Orthorhombic LiFeF3 from first principles

The starting structure is Materials Project mp-777522.

VASP relaxed the atoms and the lattice in PBE+U, with PBE PAW potentials (Li_sv, F, Fe_pv), a 520 eV cutoff, Gaussian smearing of 0.05 eV, U = 5.3 eV on Fe d and 7×5×7 k-points along the computed cell's own vectors. r2SCAN was run once at that geometry, with no U, from the same starting spins. The spins are collinear and spin–orbit coupling is left out, so no moment has an orbital part. An atom's moment is the part within a sphere round it, so the atoms' moments needn't add up to the cell's. In a test, such moments on V to Ni lay typically 0.2 to 0.4 μB from measured ordered moments. In a test, a search of spin orders like the one below ended with antiparallel spins for three in four known antiferromagnets, and with parallel ones for seven in eight ferromagnets.

Computing times, on virtual CPUs of a shared server
Method | k-points | Work | Runs | Total CPU time
PBE+U (VASP) | 7×5×7 | 1 cell of 10 atoms, relaxed | 8 | 2.2 h
r2SCAN (VASP) | 7×5×7 | 1 cell of 10 atoms, fixed geometry | 1 | 31 min
A total includes any relaxation, mostly from another method's geometry, and further runs for band edges, spin states, other properties or references, whose cells and meshes can differ.

The PBE+U formation energy is against the pure elements, each relaxed by the same method but with no U on Fe. It includes the fitted corrections of Wang et al. (2021) that the Materials Project uses: −0.462 eV for each F and −2.256 eV for each Fe. In a test on known compounds, such values lay typically 0.05 eV per atom from measured enthalpies, and over 0.18 in one case of ten. It doesn't show whether the crystal is stable against other compounds.

Net spin moment of the 10-atom cell: PBE+U gives 0.00 μB, r2SCAN gives 0.00 μB
Formation energy: PBE+U gives −2.829 eV/atom
Volume: PBE+U gives 11.64 Å³ per atom

In PBE+U the state given has antiparallel spins that cancel, and a gap at the computed k-points. Its spins started with sizes of 5 μB on Fe. The crystal was first relaxed from a start with parallel spins, and two other patterns of signs were then tried at that geometry. The lower lay 7 meV per atom of Fe below the first state, so it was relaxed in its turn and is the one given. The first had parallel spins, with a net moment of 8.00 μB for this cell. So small a difference leaves the true order open. The relaxation kept the symmetry of the atoms and their starting spins. Any distortions of under 0.02 Å were then averaged out.

The crystal is orthorhombic (Cmc21). Its 10-atom cell in JSON:
{"lattice_angstrom": [[3.2547, 0.0, 0.0], [0.0, 0.0, 4.9994], [1.6274, -7.154, 0.0]], "species": ["Li", "Li", "F", "F", "F", "F", "F", "F", "Fe", "Fe"], "fractional": [[0.5451, 0.9808, 0.9098], [0.4549, 0.4808, 0.0902], [0.2567, 0.1871, 0.4866], [0.7433, 0.6871, 0.5134], [0.0783, 0.8156, 0.8434], [0.9217, 0.3156, 0.1566], [0.4134, 0.8424, 0.1732], [0.5866, 0.3424, 0.8268], [0.1675, 0.5049, 0.6651], [0.8325, 0.0049, 0.3349]]}

Spin moments in μB, in the same order of atoms:
PBE+U: 0.00 0.00 −0.01 0.01 0.03 −0.03 −0.03 0.03 3.78 −3.78
r2SCAN: 0.00 0.00 −0.01 0.01 0.05 −0.05 −0.05 0.05 3.69 −3.69